Computed properties of Li4Tl2CSe (R-3m)

This crystal was modelled from Na4Tl2CSe (R-3m; itself made from Na2TlSb by substitution) by replacing Na by Li.

How was it computed?
We optimised the atoms and lattice with plane-wave PBE in VASP, keeping the symmetry.

Computing times, on virtual CPUs of a shared server
Method | k-points | One run
PBE (VASP) | 10×10×10 | 2.4 min on 2 CPUs
One run is the wall time to compute the 8-atom cell from scratch, at fixed geometry with those k-points, plus any analysis of its bands, orbitals and charges, which differs between methods.

A machine-learned potential finds that this structure, once disturbed, distorts and gains at least 170 meV per atom. The density of states is a broadened average over interpolated bands, and can be 20% or more from the value at the Fermi level itself. The formation energy's elemental references include diamond-cubic C.

Where are the atoms?
{"space_group": "R-3m (No. 166, hexagonal axes)", "abc_angstrom": [3.989, 3.989, 33.378], "angles": [90, 90, 120], "sites": [["C", "3b", 0, 0, 0.5], ["Li", "6c", 0, 0, 0.3602], ["Li", "6c", 0, 0, 0.0812], ["Se", "3a", 0, 0, 0], ["Tl", "6c", 0, 0, 0.2036]]}

What does the calculation predict?
Formation energy (eV/atom): PBE gives 0.039
Volume per atom (Å³): PBE gives 19.17
Density of states at E_F (states/eV per atom): PBE gives 0.27

It has no band gap in PBE. The machine-learned potential MACE-MPA-0 has no result, as it relaxes the crystal to another structure.

What is known of its stability?
In PBE it is unstable against its elements.